Relaxed structures: MgCdZn2O4

The amount of N in MgCdZn2O4 was varied, by putting it in place of one O atom (site 4 of 8) in cells of 48 and 16 atoms. In each cell the atoms and the lattice relaxed.

N substituting for O (site 4 of 8) in MgCdZn2O4 (P3m1), 12.5% N, relaxed in PBE (VASP):
16
Lattice="3.3356 0 0 -1.6678 -2.8887 0 0 0 -22.155" pbc="T T T"
O 0 -1.926 -20.293
Mg 0 0 -19.708
O 0 0 -17.737
Cd 0 -1.926 -16.664
N 0 -1.926 -14.464
Zn 0 0 -13.832
O 0 0 -11.835
Cd 0 -1.926 -10.834
O 0 -1.926 -8.59
Mg 0 0 -8.01
O 0 0 -6.024
Zn 0 -1.926 -5.379
O 0 -1.926 -3.381
Zn 0 0 -2.756
O 0 0 -0.757
Zn 0 -1.926 -0.124
